Relaxed structures: Co4C

In Co4C, a fraction x of the Co atoms was replaced by Ir. Every composition used one cell of 5 atoms with 4 of these sites, and the atoms and the lattice relaxed.

Co3IrC (Pm-3m), spin-polarized, unstable to distortion according to a learned potential, relaxed in PBE (VASP):
{"group": "Pm-3m", "cell": {"a": 3.781}, "sites": [["C", "1b", 0.5, 0.5, 0.5], ["Co", "3c", 0, 0.5, 0.5], ["Ir", "1a", 0, 0, 0]]}

Ir4C (Pm-3m), unstable to distortion according to a learned potential, relaxed in PBE (VASP):
{"group": "Pm-3m", "cell": {"a": 4.074}, "sites": [["C", "1b", 0.5, 0.5, 0.5], ["Ir", "1a", 0, 0, 0], ["Ir", "3c", 0, 0.5, 0.5]]}
